Relaxed structures: GaP

A uniaxial stress strained GaP along [1-100]. Positive strain is tensile. The atoms and the rest of the lattice relaxed, so that the only stress is the imposed one.

GaP (P63mc), +0.5% uniaxial strain along [1-100], relaxed in PBEsol (VASP):
{"group": "Cmc2_1", "cell": {"a": 3.825, "b": 6.668, "c": 6.311}, "sites": [["Ga", "4a", 0, 0.3333, 0.5001], ["P", "4a", 0, 0.334, 0.1259]]}

GaP (P63mc), +1% uniaxial strain along [1-100], relaxed in PBEsol (VASP):
{"group": "Cmc2_1", "cell": {"a": 3.819, "b": 6.701, "c": 6.307}, "sites": [["Ga", "4a", 0, 0.3333, 0.5003], ["P", "4a", 0, 0.3347, 0.1257]]}

GaP (P63mc), +1.5% uniaxial strain along [1-100], relaxed in PBEsol (VASP):
{"group": "Cmc2_1", "cell": {"a": 3.814, "b": 6.734, "c": 6.302}, "sites": [["Ga", "4a", 0, 0.3333, 0.5005], ["P", "4a", 0, 0.3354, 0.1255]]}

GaP (P63mc), +1.5% uniaxial strain along [1-100], other dimensions held, relaxed in PBEsol (VASP):
{"group": "Cmc2_1", "cell": {"a": 3.831, "b": 6.734, "c": 6.315}, "sites": [["Ga", "4a", 0, 0.3333, 0.5005], ["P", "4a", 0, 0.3349, 0.1255]]}
